Relaxed structures from a DFT study of interstitial Fe in WSe2 (P63/mmc)

They can include metastable forms and reference structures, such as a clean host or a free molecule. Learned potentials proposed many of the starting structures, and made any amorphous part.

A periodic cell (FeSe36W18, charge +4, atomic moments summing to 3.8 μB), relaxed in DD-RSH-CAM:
55
Lattice="9.9001 0 0 4.95 8.5737 0 0 0 13.1509" pbc="T T T"
Fe 3.31 1.872 0.431
Se 1.57 0.865 1.832
Se 5.043 0.853 1.827
Se 8.252 0.92 1.792
Se 6.612 3.781 1.784
Se 9.892 3.781 1.779
Se 3.296 3.889 1.824
Se 4.956 6.631 1.794
Se 8.252 6.621 1.78
Se 11.544 6.629 1.789
W 3.298 1.868 3.425
W 6.618 1.888 3.441
W 9.872 1.89 3.439
W 4.975 4.731 3.444
W 8.248 4.724 3.426
W 11.512 4.734 3.447
W 6.606 7.548 3.444
W 9.885 7.548 3.448
W 13.19 7.577 3.435
Se 1.654 0.923 5.043
Se 4.951 0.921 5.046
Se 3.3 3.777 5.047
Se 8.251 0.918 5.066
Se 6.614 3.786 5.073
Se 9.89 3.784 5.076
Se 4.95 6.635 5.068
Se 8.251 6.621 5.078
Se 11.549 6.635 5.073
Se 3.299 1.904 8.117
Se 6.619 1.908 8.097
Se 9.876 1.905 8.097
Se 4.964 4.776 8.097
Se 8.249 4.761 8.132
Se 11.532 4.776 8.095
Se 6.59 7.598 8.097
Se 9.903 7.596 8.095
Se 13.195 7.615 8.128
W 1.605 0.927 9.695
W 5.008 0.924 9.696
W 8.254 0.962 9.739
W 6.597 3.811 9.735
W 9.916 3.809 9.734
W 3.303 3.879 9.697
W 4.96 6.67 9.739
W 8.255 6.686 9.734
W 11.544 6.667 9.74
Se 3.301 1.907 11.189
Se 6.6 1.901 11.375
Se 9.899 1.9 11.374
Se 4.947 4.767 11.377
Se 8.25 4.764 11.37
Se 11.549 4.766 11.381
Se 6.594 7.623 11.376
Se 9.902 7.62 11.381
Se 13.196 7.619 11.38
